Crystal record: InPbSi (P63/mmc)

This crystal was built from LiPbGe (P63mc; itself made from LiGaGe by substitution) by replacing Ge by Si, then replacing Li by In.

r2SCAN: meta-GGA DFT (our DFT code), gave the structure
PBEsol: plane-wave DFT (our DFT code), relaxed for itself
MACE-MPA-0: machine-learned potential, relaxed for itself
PBE: plane-wave DFT (VASP), relaxed for itself

Computing times, on virtual CPUs of a shared Intel Xeon (Granite Rapids) server
Method | k-points | One run
r2SCAN (our DFT code) | 9×9×6 | 77 s on 1 CPU
r2SCAN (VASP) | 9×9×6 | not given
PBEsol (our DFT code) | 9×9×6 | 36 s on 1 CPU
PBE (VASP) | 9×9×6 | not given
LAK (VASP) | 9×9×6 | not given
MACE-MPA-0 | n/a | under 1 s on 1 CPU
One run is the wall time to compute the 6-atom cell from scratch, at fixed geometry with those k-points, plus any analysis of its bands, orbitals and charges, which differs between methods.

A machine-learned potential finds that this structure, once disturbed, distorts and gains at least 36 meV per atom. The density of states is a broadened average over interpolated bands, and can be 20% or more from the value at the Fermi level itself.

data_InPbSi
_symmetry_space_group_name_H-M 'P63/mmc'
_symmetry_Int_Tables_number 194
_cell_length_a 5.274
_cell_length_b 5.274
_cell_length_c 6.151
_cell_angle_alpha 90
_cell_angle_beta 90
_cell_angle_gamma 120
loop_
_atom_site_label
_atom_site_fract_x
_atom_site_fract_y
_atom_site_fract_z
In1 0 0 0
Si1 0.3333 0.6667 0.25
Pb1 0.6667 0.3333 0.25

Property | Method and value
Formation energy (eV/atom) | r2SCAN gives 0.438, PBEsol gives 0.342, MACE-MPA-0 gives 0.365, PBE gives 0.382
Volume per atom (Å³) | r2SCAN gives 24.70, PBEsol gives 23.86, MACE-MPA-0 gives 25.46, PBE gives 25.31
Density of states at E_F (states/eV per atom) | r2SCAN gives 0.50, PBEsol gives 0.53, PBE gives 0.56
Highest phonon at Γ (cm⁻¹) | PBEsol gives 152, MACE-MPA-0 gives 137

It has no band gap in r2SCAN.

At 0 K, MACE-MPA-0 finds it unstable, with imaginary vibration at the zone centre (down to 36i cm⁻¹). In r2SCAN it is unstable against its elements.